Relaxed structures: V2CoPd

In V2CoPd, one Pd atom in 8 was replaced by Ag or Cd. All runs used one cell of 32 atoms, in which the atoms and the lattice relaxed.

V2CoPd (P4/mmm), relaxed in PBEsol:
{"group": "P4/mmm", "cell": {"a": 2.6, "c": 7.356}, "sites": [["Co", "1c", 0.5, 0.5, 0], ["Pd", "1d", 0.5, 0.5, 0.5], ["V", "2g", 0, 0, 0.2292]]}

V2CoPd (P4/mmm), relaxed in HSE06:
{"group": "P4/mmm", "cell": {"a": 2.595, "c": 7.404}, "sites": [["Co", "1c", 0.5, 0.5, 0], ["Pd", "1d", 0.5, 0.5, 0.5], ["V", "2g", 0, 0, 0.2278]]}

V2CoPd (P4/mmm), relaxed in HISS:
{"group": "P4/mmm", "cell": {"a": 2.586, "c": 7.397}, "sites": [["Co", "1c", 0.5, 0.5, 0], ["Pd", "1d", 0.5, 0.5, 0.5], ["V", "2g", 0, 0, 0.2265]]}

Ag substituting for Pd in V2CoPd (P4/mmm), 1 in 8, relaxed in r2SCAN:
{"group": "I4/mmm", "cell": {"a": 7.382, "c": 14.916}, "sites": [["Ag", "2a", 0, 0, 0], ["Co", "4d", 0, 0.5, 0.25], ["Co", "4e", 0, 0, 0.2467], ["Co", "8f", 0.25, 0.25, 0.25], ["Pd", "2b", 0, 0, 0.5], ["Pd", "4c", 0, 0.5, 0], ["Pd", "8h", 0.2496, 0.2496, 0], ["V", "16n", 0, 0.2467, 0.3645], ["V", "16n", 0, 0.2556, 0.1374]]}

Ag substituting for Pd in V2CoPd (P4/mmm), 1 in 8, relaxed in PBEsol:
{"group": "I4/mmm", "cell": {"a": 7.351, "c": 14.802}, "sites": [["Ag", "2a", 0, 0, 0], ["Co", "4d", 0, 0.5, 0.25], ["Co", "4e", 0, 0, 0.2459], ["Co", "8f", 0.25, 0.25, 0.25], ["Pd", "2b", 0, 0, 0.5], ["Pd", "4c", 0, 0.5, 0], ["Pd", "8h", 0.2495, 0.2495, 0], ["V", "16n", 0, 0.246, 0.365], ["V", "16n", 0, 0.2564, 0.1372]]}

Ag substituting for Pd in V2CoPd (P4/mmm), 1 in 8, relaxed in HSE06:
{"group": "I4/mmm", "cell": {"a": 7.331, "c": 14.933}, "sites": [["Ag", "2a", 0, 0, 0], ["Co", "4d", 0, 0.5, 0.25], ["Co", "4e", 0, 0, 0.2478], ["Co", "8f", 0.25, 0.25, 0.25], ["Pd", "2b", 0, 0, 0.5], ["Pd", "4c", 0, 0.5, 0], ["Pd", "8h", 0.2498, 0.2498, 0], ["V", "16n", 0, 0.2479, 0.364], ["V", "16n", 0, 0.2546, 0.1377]]}

Ag substituting for Pd in V2CoPd (P4/mmm), 1 in 8, relaxed in HISS:
{"group": "I4/mmm", "cell": {"a": 7.309, "c": 14.914}, "sites": [["Ag", "2a", 0, 0, 0], ["Co", "4d", 0, 0.5, 0.25], ["Co", "4e", 0, 0, 0.2483], ["Co", "8f", 0.25, 0.25, 0.25], ["Pd", "2b", 0, 0, 0.5], ["Pd", "4c", 0, 0.5, 0], ["Pd", "8h", 0.2497, 0.2497, 0], ["V", "16n", 0, 0.2483, 0.3632], ["V", "16n", 0, 0.2543, 0.1382]]}

Cd substituting for Pd in V2CoPd (P4/mmm), 1 in 8, relaxed in r2SCAN:
{"group": "I4/mmm", "cell": {"a": 7.378, "c": 15.022}, "sites": [["Cd", "2a", 0, 0, 0], ["Co", "4d", 0, 0.5, 0.25], ["Co", "4e", 0, 0, 0.2447], ["Co", "8f", 0.25, 0.25, 0.25], ["Pd", "2b", 0, 0, 0.5], ["Pd", "4c", 0, 0.5, 0], ["Pd", "8h", 0.2497, 0.2497, 0], ["V", "16n", 0, 0.2444, 0.3645], ["V", "16n", 0, 0.2598, 0.139]]}

Cd substituting for Pd in V2CoPd (P4/mmm), 1 in 8, relaxed in PBEsol:
{"group": "I4/mmm", "cell": {"a": 7.349, "c": 14.897}, "sites": [["Cd", "2a", 0, 0, 0], ["Co", "4d", 0, 0.5, 0.25], ["Co", "4e", 0, 0, 0.2436], ["Co", "8f", 0.25, 0.25, 0.25], ["Pd", "2b", 0, 0, 0.5], ["Pd", "4c", 0, 0.5, 0], ["Pd", "8h", 0.2497, 0.2497, 0], ["V", "16n", 0, 0.2438, 0.365], ["V", "16n", 0, 0.2607, 0.1388]]}

Cd substituting for Pd in V2CoPd (P4/mmm), 1 in 8, relaxed in HSE06:
{"group": "I4/mmm", "cell": {"a": 7.323, "c": 15.055}, "sites": [["Cd", "2a", 0, 0, 0], ["Co", "4d", 0, 0.5, 0.25], ["Co", "4e", 0, 0, 0.2477], ["Co", "8f", 0.25, 0.25, 0.25], ["Pd", "2b", 0, 0, 0.5], ["Pd", "4c", 0, 0.5, 0], ["Pd", "8h", 0.2498, 0.2498, 0], ["V", "16n", 0, 0.247, 0.364], ["V", "16n", 0, 0.2566, 0.1391]]}

Cd substituting for Pd in V2CoPd (P4/mmm), 1 in 8, relaxed in HISS:
{"group": "I4/mmm", "cell": {"a": 7.298, "c": 15.039}, "sites": [["Cd", "2a", 0, 0, 0], ["Co", "4d", 0, 0.5, 0.25], ["Co", "4e", 0, 0, 0.2486], ["Co", "8f", 0.25, 0.25, 0.25], ["Pd", "2b", 0, 0, 0.5], ["Pd", "4c", 0, 0.5, 0], ["Pd", "8h", 0.2497, 0.2497, 0], ["V", "16n", 0, 0.2478, 0.3633], ["V", "16n", 0, 0.2554, 0.1398]]}
